Relaxed structures: La2Pt4Ga3Si

In La2Pt4Ga3Si, one Ga atom in 9 (5-fold site) was replaced by Ge or Hg. All runs used one cell of 30 atoms, in which the atoms and the lattice relaxed.

La2Pt4Ga3Si (C222), relaxed in r2SCAN (doubtful: a reported test of magnetic order or of stability may not show what is said of it):
{"group": "C222", "cell": {"a": 5.941, "b": 6.434, "c": 10.071}, "sites": [["Ga", "2c", 0, 0.5, 0.5], ["Ga", "4k", 0.25, 0.25, 0.1287], ["La", "4k", 0.25, 0.25, 0.7447], ["Pt", "2a", 0, 0, 0], ["Pt", "2b", 0, 0.5, 0], ["Pt", "4k", 0.25, 0.25, 0.3803], ["Si", "2d", 0, 0, 0.5]]}

Ge substituting for Ga (5-fold site) in La2Pt4Ga3Si (C222), 1 in 9, relaxed in r2SCAN:
30
Lattice="4.4945 4.488 0 8.5653 -4.0642 0 0 0 -10.1651" pbc="T T T"
Ga 2.169 0.077 -8.849
Ga 6.538 0.205 -8.849
Ga 10.883 0.353 -8.832
La 4.414 2.321 -7.567
La 8.787 2.449 -7.567
La 8.636 -1.891 -7.531
Pt 2.183 0.065 -6.317
Pt 6.524 0.218 -6.317
Pt 10.883 0.353 -6.289
Ga 6.455 -1.949 -5.076
Si 0.01 -0.001 -5.08
Si 4.353 0.141 -5.085
Si 8.697 0.284 -5.08
Ga 2.251 2.232 -5.076
Ga 6.6 2.385 -5.083
Pt 4.279 -2.031 -3.851
Pt 8.636 -1.891 -3.857
Pt 4.427 2.313 -3.851
La 2.185 0.065 -2.596
La 6.522 0.218 -2.596
La 10.883 0.353 -2.617
Ge 8.636 -1.891 -1.348
Ga 4.415 2.328 -1.312
Ga 8.786 2.442 -1.312
Pt 8.559 -4.042 -0.005
Pt 6.481 -1.966 -0.013
Pt 10.791 -1.816 -0.013
Pt 4.353 0.141 -0.004
Pt 8.713 0.261 -0.005
Pt 6.6 2.385 -0.003

Ge substituting for Ga (5-fold site) in La2Pt4Ga3Si (C222), 1 in 9, relaxed in PBEsol:
30
Lattice="4.4355 4.4291 0 8.5006 -4.0584 0 0 0 -10.1322" pbc="T T T"
Ga 2.15 0.067 -8.804
Ga 6.474 0.18 -8.804
Ga 10.78 0.309 -8.786
La 8.562 -1.906 -7.51
La 4.366 2.281 -7.539
La 8.694 2.395 -7.539
Pt 2.161 0.058 -6.303
Pt 6.463 0.189 -6.303
Pt 10.78 0.309 -6.278
Ga 6.406 -1.957 -5.059
Si 0.008 0 -5.063
Si 4.312 0.124 -5.069
Si 8.616 0.247 -5.063
Ga 2.219 2.204 -5.059
Ga 6.53 2.338 -5.067
Pt 4.247 -2.028 -3.834
Pt 8.562 -1.906 -3.829
Pt 4.377 2.275 -3.834
La 2.164 0.056 -2.59
La 6.46 0.191 -2.59
La 10.78 0.309 -2.606
Ge 8.562 -1.906 -1.35
Ga 4.366 2.287 -1.33
Ga 8.694 2.389 -1.33
Pt 8.494 -4.041 -0.005
Pt 6.423 -1.973 -0.013
Pt 10.701 -1.839 -0.013
Pt 4.312 0.124 -0.005
Pt 8.631 0.23 -0.005
Pt 6.53 2.338 -0.007

Hg substituting for Ga (5-fold site) in La2Pt4Ga3Si (C222), 1 in 9, relaxed in r2SCAN:
30
Lattice="4.1917 4.1874 0 9.088 -4.8919 0 0 0 -10.0142" pbc="T T T"
Pt 6.515 -2.419 -9.903
Pt 8.7 -0.228 -9.904
Pt 2.338 1.949 -9.903
Pt 4.345 3.946 -9.904
Ga 11.066 -0.587 -8.938
Ga 6.539 -0.258 -8.632
Ga 2.314 -0.212 -8.632
La 8.971 -2.681 -7.604
La 8.731 1.736 -7.418
La 4.314 1.982 -7.418
Pt 11.066 -0.587 -6.318
Pt 6.636 -0.348 -6.121
Pt 2.217 -0.122 -6.121
Si 9.05 -4.867 -5.052
Ga 11.163 -2.744 -5.065
Ga 6.778 -2.617 -5.065
Si 8.891 -0.494 -5.052
Si 4.427 -0.235 -4.971
Ga 6.522 1.859 -4.947
Pt 8.971 -2.681 -3.919
Pt 8.777 1.716 -3.869
Pt 4.268 2.001 -3.869
La 11.066 -0.587 -2.525
La 6.691 -0.4 -2.548
La 2.162 -0.07 -2.548
Ga 4.463 -2.361 -1.378
Ga 4.39 1.892 -1.378
Hg 8.971 -2.681 -1.153
Pt 4.427 -0.235 -0.033
Pt 6.522 1.859 -0.037

Hg substituting for Ga (5-fold site) in La2Pt4Ga3Si (C222), 1 in 9, relaxed in PBEsol:
30
Lattice="4.1568 4.154 0 8.9965 -4.8371 0 0 0 -9.9705" pbc="T T T"
Pt 6.434 -2.362 -9.869
Pt 8.59 -0.199 -9.871
Pt 2.335 1.907 -9.869
Pt 4.335 3.897 -9.871
Ga 10.961 -0.569 -8.934
Ga 2.309 -0.224 -8.553
Ga 6.46 -0.232 -8.553
La 8.883 -2.646 -7.606
La 8.658 1.723 -7.375
La 4.268 1.976 -7.375
Pt 10.961 -0.569 -6.349
Pt 6.584 -0.348 -6.075
Pt 2.184 -0.108 -6.075
Ga 11.025 -2.679 -5.051
Ga 6.74 -2.613 -5.051
Si 8.933 -4.792 -5.032
Si 8.832 -0.5 -5.032
Si 4.384 -0.228 -4.948
Ga 6.463 1.849 -4.917
Pt 8.712 1.702 -3.869
Pt 4.214 1.996 -3.869
Pt 8.883 -2.646 -3.845
La 10.961 -0.569 -2.474
La 6.641 -0.403 -2.54
La 2.128 -0.053 -2.54
Ga 4.399 -2.316 -1.408
Ga 4.37 1.86 -1.408
Hg 8.883 -2.646 -1.116
Pt 4.384 -0.228 -0.024
Pt 6.463 1.849 -0.027
